Relaxed structures: Ti4C2SnPb

In Ti4C2SnPb, every C atom was replaced by B, Si or Ge. Each began in the structure of Ti4C2SnPb, and the atoms and the lattice relaxed within its symmetry.

Ti4C2SnPb (P2/m), relaxed in r2SCAN+SOC (our DFT code):
{"group": "P2/m", "cell": {"a": 5.546, "b": 3.198, "c": 7.173, "beta": 104.94}, "sites": [["C", "1f", 0, 0.5, 0.5], ["C", "1g", 0.5, 0, 0.5], ["Pb", "1a", 0, 0, 0], ["Sn", "1e", 0.5, 0.5, 0], ["Ti", "2m", 0.2195, 0, 0.6562], ["Ti", "2n", 0.2826, 0.5, 0.3453]]}

Ti4C2SnPb (P2/m), relaxed in MS0 (VASP):
{"group": "P2/m", "cell": {"a": 5.53, "b": 3.204, "c": 7.153, "beta": 104.93}, "sites": [["C", "1f", 0, 0.5, 0.5], ["C", "1g", 0.5, 0, 0.5], ["Pb", "1a", 0, 0, 0], ["Sn", "1e", 0.5, 0.5, 0], ["Ti", "2m", 0.2197, 0, 0.6578], ["Ti", "2n", 0.2821, 0.5, 0.3435]]}

Ti4B2SnPb (P2/m), relaxed in PBEsol (our DFT code):
{"group": "P2/m", "cell": {"a": 5.624, "b": 3.243, "c": 7.256, "beta": 104.99}, "sites": [["B", "1f", 0, 0.5, 0.5], ["B", "1g", 0.5, 0, 0.5], ["Pb", "1a", 0, 0, 0], ["Sn", "1e", 0.5, 0.5, 0], ["Ti", "2m", 0.223, 0, 0.6645], ["Ti", "2n", 0.28, 0.5, 0.3368]]}

Ti4B2SnPb (P2/m), relaxed in MS0 (VASP):
{"group": "P2/m", "cell": {"a": 5.669, "b": 3.274, "c": 7.266, "beta": 105.35}, "sites": [["B", "1f", 0, 0.5, 0.5], ["B", "1g", 0.5, 0, 0.5], ["Pb", "1a", 0, 0, 0], ["Sn", "1e", 0.5, 0.5, 0], ["Ti", "2m", 0.2245, 0, 0.6661], ["Ti", "2n", 0.278, 0.5, 0.3352]]}

Ti4B2SnPb (P2/m), relaxed in HSE06 (our DFT code):
{"group": "P2/m", "cell": {"a": 5.635, "b": 3.258, "c": 7.293, "beta": 104.98}, "sites": [["B", "1f", 0, 0.5, 0.5], ["B", "1g", 0.5, 0, 0.5], ["Pb", "1a", 0, 0, 0], ["Sn", "1e", 0.5, 0.5, 0], ["Ti", "2m", 0.2223, 0, 0.663], ["Ti", "2n", 0.2806, 0.5, 0.3386]]}

Ti4B2SnPb (P2/m), relaxed in LDA (CP2K):
{"group": "P2/m", "cell": {"a": 5.567, "b": 3.21, "c": 7.172, "beta": 105.01}, "sites": [["B", "1f", 0, 0.5, 0.5], ["B", "1g", 0.5, 0, 0.5], ["Pb", "1a", 0, 0, 0], ["Sn", "1e", 0.5, 0.5, 0], ["Ti", "2m", 0.2231, 0, 0.6655], ["Ti", "2n", 0.2794, 0.5, 0.3356]]}

Ti4Si2SnPb (P2/m), relaxed in PBEsol (our DFT code):
{"group": "P2/m", "cell": {"a": 5.978, "b": 3.45, "c": 7.455, "beta": 105.5}, "sites": [["Pb", "1a", 0, 0, 0], ["Si", "1f", 0, 0.5, 0.5], ["Si", "1g", 0.5, 0, 0.5], ["Sn", "1e", 0.5, 0.5, 0], ["Ti", "2m", 0.2357, 0, 0.7013], ["Ti", "2n", 0.2689, 0.5, 0.3009]]}

Ti4Si2SnPb (P2/m), relaxed in MS0 (VASP):
{"group": "P2/m", "cell": {"a": 6.131, "b": 3.572, "c": 7.239, "beta": 106.73}, "sites": [["Pb", "1a", 0, 0, 0], ["Si", "1f", 0, 0.5, 0.5], ["Si", "1g", 0.5, 0, 0.5], ["Sn", "1e", 0.5, 0.5, 0], ["Ti", "2m", 0.2384, 0, 0.7086], ["Ti", "2n", 0.2654, 0.5, 0.2935]]}

Ti4Si2SnPb (P2/m), relaxed in HSE06 (our DFT code):
{"group": "P2/m", "cell": {"a": 6.015, "b": 3.497, "c": 7.411, "beta": 105.92}, "sites": [["Pb", "1a", 0, 0, 0], ["Si", "1f", 0, 0.5, 0.5], ["Si", "1g", 0.5, 0, 0.5], ["Sn", "1e", 0.5, 0.5, 0], ["Ti", "2m", 0.2365, 0, 0.702], ["Ti", "2n", 0.269, 0.5, 0.3011]]}

Ti4Si2SnPb (P2/m), relaxed in LDA (CP2K):
{"group": "P2/m", "cell": {"a": 5.943, "b": 3.434, "c": 7.307, "beta": 105.76}, "sites": [["Pb", "1a", 0, 0, 0], ["Si", "1f", 0, 0.5, 0.5], ["Si", "1g", 0.5, 0, 0.5], ["Sn", "1e", 0.5, 0.5, 0], ["Ti", "2m", 0.2358, 0, 0.7027], ["Ti", "2n", 0.2679, 0.5, 0.2991]]}

Ti4Ge2SnPb (P2/m), relaxed in PBEsol (our DFT code):
{"group": "P2/m", "cell": {"a": 6.078, "b": 3.515, "c": 7.405, "beta": 105.93}, "sites": [["Ge", "1f", 0, 0.5, 0.5], ["Ge", "1g", 0.5, 0, 0.5], ["Pb", "1a", 0, 0, 0], ["Sn", "1e", 0.5, 0.5, 0], ["Ti", "2m", 0.238, 0, 0.7077], ["Ti", "2n", 0.2671, 0.5, 0.2949]]}

Ti4Ge2SnPb (P2/m), relaxed in LDA (VASP):
{"group": "P2/m", "cell": {"a": 6.047, "b": 3.496, "c": 7.31, "beta": 106.04}, "sites": [["Ge", "1f", 0, 0.5, 0.5], ["Ge", "1g", 0.5, 0, 0.5], ["Pb", "1a", 0, 0, 0], ["Sn", "1e", 0.5, 0.5, 0], ["Ti", "2m", 0.2384, 0, 0.709], ["Ti", "2n", 0.2667, 0.5, 0.2936]]}

Ti4Ge2SnPb (P2/m), relaxed in r2SCAN+SOC (our DFT code):
{"group": "P2/m", "cell": {"a": 6.291, "b": 3.625, "c": 7.174, "beta": 106.93}, "sites": [["Ge", "1f", 0, 0.5, 0.5], ["Ge", "1g", 0.5, 0, 0.5], ["Pb", "1a", 0, 0, 0], ["Sn", "1e", 0.5, 0.5, 0], ["Ti", "2m", 0.2398, 0, 0.7133], ["Ti", "2n", 0.2656, 0.5, 0.29]]}

Ti4Ge2SnPb (P2/m), relaxed in MS0 (VASP):
{"group": "P2/m", "cell": {"a": 6.294, "b": 3.622, "c": 7.099, "beta": 107.01}, "sites": [["Ge", "1f", 0, 0.5, 0.5], ["Ge", "1g", 0.5, 0, 0.5], ["Pb", "1a", 0, 0, 0], ["Sn", "1e", 0.5, 0.5, 0], ["Ti", "2m", 0.2401, 0, 0.7178], ["Ti", "2n", 0.2643, 0.5, 0.2841]]}

Ti4Ge2SnPb (P2/m), relaxed in HSE06 (our DFT code):
{"group": "P2/m", "cell": {"a": 6.295, "b": 3.654, "c": 7.061, "beta": 107.44}, "sites": [["Ge", "1f", 0, 0.5, 0.5], ["Ge", "1g", 0.5, 0, 0.5], ["Pb", "1a", 0, 0, 0], ["Sn", "1e", 0.5, 0.5, 0], ["Ti", "2m", 0.2412, 0, 0.7175], ["Ti", "2n", 0.2641, 0.5, 0.2856]]}

Ti4B2SnPb (P2/m), held on the lattice of Ti4C2SnPb, relaxed in r2SCAN (our DFT code):
{"group": "P2/m", "cell": {"a": 5.546, "b": 3.199, "c": 7.192, "beta": 104.93}, "sites": [["B", "1f", 0, 0.5, 0.5], ["B", "1g", 0.5, 0, 0.5], ["Pb", "1a", 0, 0, 0], ["Sn", "1e", 0.5, 0.5, 0], ["Ti", "2m", 0.2237, 0, 0.6667], ["Ti", "2n", 0.2792, 0.5, 0.3347]]}

Ti4B2SnPb (P2/m), held on the lattice of Ti4C2SnPb, relaxed in PBEsol (our DFT code):
{"group": "P2/m", "cell": {"a": 5.497, "b": 3.17, "c": 7.142, "beta": 104.86}, "sites": [["B", "1f", 0, 0.5, 0.5], ["B", "1g", 0.5, 0, 0.5], ["Pb", "1a", 0, 0, 0], ["Sn", "1e", 0.5, 0.5, 0], ["Ti", "2m", 0.2239, 0, 0.6676], ["Ti", "2n", 0.2789, 0.5, 0.3337]]}

Ti4B2SnPb (P2/m), held on the lattice of Ti4C2SnPb, relaxed in MS0 (VASP):
{"group": "P2/m", "cell": {"a": 5.53, "b": 3.204, "c": 7.151, "beta": 104.9}, "sites": [["B", "1f", 0, 0.5, 0.5], ["B", "1g", 0.5, 0, 0.5], ["Pb", "1a", 0, 0, 0], ["Sn", "1e", 0.5, 0.5, 0], ["Ti", "2m", 0.2235, 0, 0.6687], ["Ti", "2n", 0.2791, 0.5, 0.3324]]}

Ti4B2SnPb (P2/m), held on the lattice of Ti4C2SnPb, relaxed in HSE06 (our DFT code):
{"group": "P2/m", "cell": {"a": 5.493, "b": 3.19, "c": 7.161, "beta": 104.54}, "sites": [["B", "1f", 0, 0.5, 0.5], ["B", "1g", 0.5, 0, 0.5], ["Pb", "1a", 0, 0, 0], ["Sn", "1e", 0.5, 0.5, 0], ["Ti", "2m", 0.2222, 0, 0.6662], ["Ti", "2n", 0.2805, 0.5, 0.3352]]}

Ti4B2SnPb (P2/m), held on the lattice of Ti4C2SnPb, relaxed in LDA (CP2K):
{"group": "P2/m", "cell": {"a": 5.441, "b": 3.139, "c": 7.056, "beta": 104.87}, "sites": [["B", "1f", 0, 0.5, 0.5], ["B", "1g", 0.5, 0, 0.5], ["Pb", "1a", 0, 0, 0], ["Sn", "1e", 0.5, 0.5, 0], ["Ti", "2m", 0.2239, 0, 0.6685], ["Ti", "2n", 0.2785, 0.5, 0.3326]]}
